Relaxed structures: LaSO

Films of LaSO with (110) faces were cut to different thicknesses. Each has the bulk's composition, and bare surfaces. The in-plane lattice was held at the bulk's, and all atoms relaxed.

LaSO (Cmce), relaxed in PBE (Quantum ESPRESSO):
{"group": "Cmce", "cell": {"a": 13.341, "b": 5.958, "c": 5.953}, "sites": [["La", "8d", 0.1611, 0, 0.5], ["O", "8e", 0.25, 0.2447, 0.25], ["S", "8f", 0, 0.1257, 0.874]]}

The (110) surface of LaSO (Cmce), 5.4 Å film, relaxed in PBE (Quantum ESPRESSO):
12
Lattice="5.9526 0 0 0 7.3055 0 0 0 17.4731" pbc="T T F"
S 3.903 6.349 6.468
La 5.884 4.099 6.846
O 1.297 2.523 7.523
O 4.493 2.611 7.483
S 2.382 5.842 7.86
La 5.852 0.797 8.328
La 2.875 2.865 9.145
S 5.358 5.125 9.613
O 1.517 1.05 9.99
O 4.273 1.139 9.95
La 2.908 6.869 10.627
S 0.927 4.618 11.005

The (110) surface of LaSO (Cmce), 8.2 Å film, relaxed in PBE (Quantum ESPRESSO):
18
Lattice="5.9526 0 0 0 7.3055 0 0 0 20.1933" pbc="T T F"
S 3.88 6.245 6.523
La 0.008 4.066 6.778
O 1.368 2.512 7.535
O 4.565 2.566 7.47
S 2.269 5.876 7.867
La 5.92 0.789 8.278
La 2.978 2.909 9.161
S 5.25 5.221 9.386
O 1.487 1.204 10.129
O 4.466 1.243 10.064
S 0.703 4.532 10.807
La 2.975 6.844 11.032
La 0.032 1.658 11.915
S 3.683 3.877 12.326
O 1.388 7.187 12.723
O 4.585 7.241 12.659
La 5.944 5.687 13.416
S 2.073 3.508 13.67

The (110) surface of LaSO (Cmce), 10.9 Å film, relaxed in PBE (Quantum ESPRESSO):
24
Lattice="5.9526 0 0 0 7.3055 0 0 0 22.9135" pbc="T T F"
S 3.879 6.281 6.481
La 5.935 4.08 6.799
O 1.34 2.512 7.536
O 4.543 2.575 7.481
S 2.301 5.888 7.857
La 5.895 0.791 8.279
La 2.944 2.915 9.161
S 5.244 5.222 9.421
O 1.446 1.192 10.14
O 4.431 1.226 10.073
S 0.77 4.575 10.789
La 2.942 6.849 10.965
La 5.918 1.689 11.948
S 3.747 3.963 12.125
O 1.454 0.007 12.841
O 4.422 0.041 12.773
S 2.268 3.316 13.492
La 5.921 5.623 13.752
La 2.918 0.441 14.634
S 5.277 2.651 15.057
O 1.567 5.963 15.432
O 4.316 6.026 15.378
La 2.958 4.458 16.115
S 0.903 2.258 16.433
